Crystal record: Li3H3As2 (Pm)

This crystal was modelled from Li3H3N2 (Pm) by replacing N by As.

How was it computed?
The geometry is from r2SCAN (our DFT code, 500 eV cutoff) under symmetry constraints. Single-point runs followed with the hybrid HSE06 (VASP). Values from PBEsol (our DFT code) follow a separate relaxation.

Computing times, on virtual CPUs of a shared AMD EPYC server
Method | k-points | One run
r2SCAN (our DFT code) | 6×7×4 | 43 s on 1 CPU
PBEsol (our DFT code) | 6×7×4 | 24 s on 1 CPU
r2SCAN+D4 (our DFT code) | 6×7×4 | 85 s on 1 CPU
HSE06 (VASP) | 3×4×3 | not given
DD-r2SCANH (our DFT code) | 3×4×3 | 56 s on 1 CPU
RPA@r2SCAN (VASP) | n/a | not given
One run is the wall time to compute the 8-atom cell from scratch, at fixed geometry with those k-points, plus any analysis of its bands, orbitals and charges, which differs between methods. One run of DD-r2SCANH (our DFT code) leaves out the run for its permittivity. The RPA's time for a cell covers about twenty starts of its program, on the primitive cell and several k-meshes, which count as one run.

An atom moved by 1.0 Å as the cell relaxed, so its bonds may not be those that it was built with. A machine-learned potential finds that this structure, once disturbed, distorts and gains at least 11 meV per atom.

Where are the atoms?
data_Li3H3As2
_symmetry_space_group_name_H-M 'Pm'
_symmetry_Int_Tables_number 6
_cell_length_a 4.833
_cell_length_b 4.464
_cell_length_c 5.94
_cell_angle_alpha 90
_cell_angle_beta 91.61
_cell_angle_gamma 90
loop_
_atom_site_label
_atom_site_fract_x
_atom_site_fract_y
_atom_site_fract_z
H1 0.9928 0.5 0.4794
H2 0.4529 0.2441 0.5949
Li1 0.0151 0 0.9984
Li2 0.9512 0 0.471
Li3 0.4736 0.5 0.1374
As1 0.5132 0 0.7676
As2 0.9763 0.5 0.2224

What is known of its stability?
At 0 K, r2SCAN finds it unstable, with imaginary vibration at the zone centre (down to 210i cm⁻¹). The RPA's numerical error is about 5 meV per atom in a crystal with a clear gap and 15 in one without, or at times three times that, so it doesn't resolve smaller differences. In RPA@r2SCAN (VASP), at the r2SCAN geometry, this crystal's formation energy from the elements is −0.309 eV/atom.

What does the calculation predict?
Property | Method and value
Band gap (eV) | r2SCAN gives 2.12, HSE06 gives 2.56, PBEsol gives 1.55
Formation energy (eV/atom) | r2SCAN gives −0.343, PBEsol gives −0.270
Volume per atom (Å³) | r2SCAN gives 16.01, PBEsol gives 15.26
Harmonic-mean electron mass (m_e) | PBEsol gives 0.568

In r2SCAN the gap is direct; the valence edge is mainly As p. The hybrid DD-r2SCANH in our DFT code disagrees on the band gap, giving 3.28 eV. N12 in the program VASP disagrees on the formation energy, giving −0.139 eV/atom. The cohesive energies that follow leave out zero-point motion and spin-orbit coupling. Auxiliary-field quantum Monte Carlo (AFQMC, in our DFT code with VASP) gives a cohesive energy of 2.58 ± 0.05 eV/atom at the r2SCAN geometry, while PBEsol gives 2.61, r2SCAN gives 2.53, Hartree-Fock gives 1.59 and the RPA on Hartree-Fock's orbitals gives 2.30.